Monoclinic ZrNbSnS6 from first principles

ZrNbSnS6 was derived from ZrTaSnS6 (Cm; itself made from SnS2 by substitution) by replacing Ta by Nb.

The geometry is from r2SCAN+D3(BJ) (VASP, 450 eV cutoff) under symmetry constraints. Single-point runs followed with the hybrid HSE06+D3(BJ) (VASP).

Computing times, on virtual CPUs of a shared Intel Xeon server
Method | k-points | One run
r2SCAN+D3(BJ) (VASP) | 9×9×4 | not given
r2SCAN+D3(BJ) (GPAW) | 9×9×4 | 13 min on 8 CPUs
OFR2 (VASP) | 9×9×4 | not given
HSE06+D3(BJ) (VASP) | 8×8×4 | not given
One run is the wall time to compute the 9-atom cell from scratch, at fixed geometry with those k-points, plus any analysis of its bands, orbitals and charges, which differs between methods. HSE06+D3(BJ) (VASP) takes its exact exchange from every second k-point along each axis.

The formation energy's elemental references include the S8 molecule. HSE06+D3(BJ) tends to make a metal's bands too wide and its moments too large, so a GGA is often nearer to measurement. The density of states is a broadened average over interpolated bands, and can be 20% or more from the value at the Fermi level itself.

The crystal is monoclinic (Cm). Its primitive cell in extended XYZ format, in Å:
9
Lattice="0.9261 -3.4394 0 5.9355 3.4425 -0.0325 -1.9839 -0.5342 8.3374" pbc="T T T"
S 2.229 0.6 1.252
S 2.627 -1.137 7.16
S 4.128 -0.733 3.841
S 5.771 1.554 1.659
S -0.798 -2.059 6.633
S 0.67 0.18 4.337
Zr 2.873 0.773 5.515
Sn -1.954 -0.526 8.313
Nb 1.98 -1.311 2.848

Property | r2SCAN+D3(BJ) | HSE06+D3(BJ)
Formation energy (eV/atom) | −1.173 | n/a
Volume per atom (Å³) | 21.84 | n/a
Density of states at E_F (states/eV per atom) | 0.31 | 0.19

It has no band gap in r2SCAN+D3(BJ), and the states at the Fermi level are mainly Nb d and S p. It has none in HSE06+D3(BJ) either.